Orthorhombic Li2Co2Ge2O7 from first principles

The starting structure is that of Na2Zn2Si2O7 (Ama2), with Zn replaced by Co, Si replaced by Ge, and Na replaced by Li.

VASP relaxed the atoms and the lattice in PBE+U, with PBE PAW potentials (Li_sv, O, Co, Ge_d), a 520 eV cutoff, Gaussian smearing of 0.05 eV, U = 3.32 eV on Co d and 2×5×5 k-points along the computed cell's own vectors. r2SCAN was run once at that geometry, with no U, from the same starting spins. The spins are collinear and spin–orbit coupling is left out, so no moment has an orbital part. An atom's moment is the part within a sphere round it, so the atoms' moments needn't add up to the cell's. In a test, such moments on V to Ni lay typically 0.2 to 0.4 μB from measured ordered moments. In a test, a search of spin orders like the one below ended with antiparallel spins for three in four known antiferromagnets, and with parallel ones for seven in eight ferromagnets.

Computing times, on virtual CPUs of a shared server
Method | k-points | Work | Runs | Total CPU time
PBE+U (VASP) | 2×5×5 | 1 cell of 26 atoms, relaxed | 7 | 5 h
r2SCAN (VASP) | 2×5×5 | 1 cell of 26 atoms, fixed geometry | 1 | 98 min
A total includes any relaxation, mostly from another method's geometry, and further runs for band edges, spin states, other properties or references, whose cells and meshes can differ.

A machine-learned potential finds that the relaxed structure, once disturbed, distorts and gains about 6 meV per atom or more. The atoms moved far, or the cell changed much in shape, as it relaxed. So its bonds may not be those of the starting structure. The PBE+U formation energy is against the pure elements, each relaxed by the same method but with no U on Co. It includes the fitted corrections of Wang et al. (2021) that the Materials Project uses: −0.687 eV for each O and −1.638 eV for each Co. In a test on known compounds, such values lay typically 0.05 eV per atom from measured enthalpies, and over 0.18 in one case of ten. It doesn't show whether the crystal is stable against other compounds.

The crystal is orthorhombic (Ama2). Its 26-atom cell in extended XYZ format, in Å:
26
Lattice="14.2254 0 0 0 4.8262 2.613 0 -4.8262 2.613" pbc="T T T"
Li 3.556 -3.533 2.03
Li 10.669 3.533 2.03
Li 7.113 0 0.237
Li 0 0 0.237
O 5.056 0.727 3.641
O 9.17 -0.727 3.641
O 2.057 0.727 3.641
O 12.168 -0.727 3.641
O 6.308 -1.894 3.795
O 7.917 1.894 3.795
O 0.804 -1.894 3.795
O 13.421 1.894 3.795
O 5.693 -0.835 1.219
O 8.533 0.835 1.219
O 1.42 -0.835 1.219
O 12.805 0.835 1.219
O 10.669 1.733 2.977
O 3.556 -1.733 2.977
Co 6.106 2.228 3.013
Co 8.119 -2.228 3.013
Co 1.007 2.228 3.013
Co 13.219 -2.228 3.013
Ge 5.161 -0.86 2.888
Ge 9.064 0.86 2.888
Ge 1.951 -0.86 2.888
Ge 12.274 0.86 2.888

Spin moments in μB, in the same order of atoms:
PBE+U: 0.00 0.00 0.00 0.00 0.04 −0.04 −0.04 0.04 0.00 0.00 0.00 0.00 0.05 −0.05 −0.05 0.05 0.00 0.00 2.68 −2.68 −2.68 2.68 0.01 −0.01 −0.01 0.01
r2SCAN: 0.00 0.00 0.00 0.00 0.06 −0.06 −0.06 0.06 −0.01 0.01 0.01 −0.01 0.06 −0.06 −0.06 0.06 0.00 0.00 2.62 −2.62 −2.62 2.62 0.01 −0.01 −0.01 0.01

Net spin moment of the 26-atom cell: PBE+U gives 0.00 μB, r2SCAN gives 0.00 μB
Formation energy: PBE+U gives −1.925 eV/atom
Volume: PBE+U gives 13.80 Å³ per atom

In PBE+U the state given has antiparallel spins that cancel, and a gap at the computed k-points. Its spins started with sizes of 4 μB on Co. The crystal was first relaxed from a start with parallel spins, and two other patterns of signs were then tried at that geometry. The lower lay 10 meV per atom of Co below the first state, so it was relaxed in its turn and is the one given. The first had parallel spins, with a net moment of 12.00 μB for this cell. So small a difference leaves the true order open. The relaxation kept the symmetry of the atoms and their starting spins. Any distortions of under 0.02 Å were then averaged out.